Relaxed structures: Ga6AlSb6As

In Ga6AlSb6As at 2 GPa, every Ga atom was replaced by B or In. Each began in the structure of Ga6AlSb6As, and the atoms and the lattice relaxed at 2 GPa within its symmetry.

B6AlSb6As (R3m), at 2 GPa, relaxed in r2SCAN (VASP):
{"group": "R3m", "cell": {"a": 3.706, "c": 65.312}, "sites": [["Al", "3a", 0, 0, 0.7166], ["As", "3a", 0, 0, 0.1799], ["B", "3a", 0, 0, 0.1483], ["B", "3a", 0, 0, 0.2819], ["B", "3a", 0, 0, 0.4355], ["B", "3a", 0, 0, 0.5691], ["B", "3a", 0, 0, 0.8562], ["B", "3a", 0, 0, 0.9947], ["Sb", "3a", 0, 0, 0.0294], ["Sb", "3a", 0, 0, 0.3166], ["Sb", "3a", 0, 0, 0.4702], ["Sb", "3a", 0, 0, 0.6037], ["Sb", "3a", 0, 0, 0.7571], ["Sb", "3a", 0, 0, 0.8909]]}

B6AlSb6As (R3m), at 2 GPa, relaxed in PBEsol (VASP):
{"group": "R3m", "cell": {"a": 3.682, "c": 65.22}, "sites": [["Al", "3a", 0, 0, 0.7168], ["As", "3a", 0, 0, 0.18], ["B", "3a", 0, 0, 0.1485], ["B", "3a", 0, 0, 0.2818], ["B", "3a", 0, 0, 0.4357], ["B", "3a", 0, 0, 0.5691], ["B", "3a", 0, 0, 0.8562], ["B", "3a", 0, 0, 0.9945], ["Sb", "3a", 0, 0, 0.029], ["Sb", "3a", 0, 0, 0.3164], ["Sb", "3a", 0, 0, 0.4703], ["Sb", "3a", 0, 0, 0.6036], ["Sb", "3a", 0, 0, 0.7573], ["Sb", "3a", 0, 0, 0.8909]]}

In6AlSb6As (R3m), at 2 GPa, relaxed in r2SCAN (VASP):
{"group": "R3m", "cell": {"a": 4.495, "c": 77.113}, "sites": [["Al", "3a", 0, 0, 0.7149], ["As", "3a", 0, 0, 0.1782], ["In", "3a", 0, 0, 0.0017], ["In", "3a", 0, 0, 0.1442], ["In", "3a", 0, 0, 0.286], ["In", "3a", 0, 0, 0.4286], ["In", "3a", 0, 0, 0.5703], ["In", "3a", 0, 0, 0.8545], ["Sb", "3a", 0, 0, 0.0381], ["Sb", "3a", 0, 0, 0.3222], ["Sb", "3a", 0, 0, 0.4648], ["Sb", "3a", 0, 0, 0.6066], ["Sb", "3a", 0, 0, 0.7491], ["Sb", "3a", 0, 0, 0.8909]]}

In6AlSb6As (R3m), at 2 GPa, relaxed in PBEsol (VASP):
{"group": "R3m", "cell": {"a": 4.472, "c": 76.698}, "sites": [["Al", "3a", 0, 0, 0.7148], ["As", "3a", 0, 0, 0.1783], ["In", "3a", 0, 0, 0.0017], ["In", "3a", 0, 0, 0.1442], ["In", "3a", 0, 0, 0.286], ["In", "3a", 0, 0, 0.4287], ["In", "3a", 0, 0, 0.5703], ["In", "3a", 0, 0, 0.8545], ["Sb", "3a", 0, 0, 0.0381], ["Sb", "3a", 0, 0, 0.3222], ["Sb", "3a", 0, 0, 0.4648], ["Sb", "3a", 0, 0, 0.6065], ["Sb", "3a", 0, 0, 0.7492], ["Sb", "3a", 0, 0, 0.8909]]}
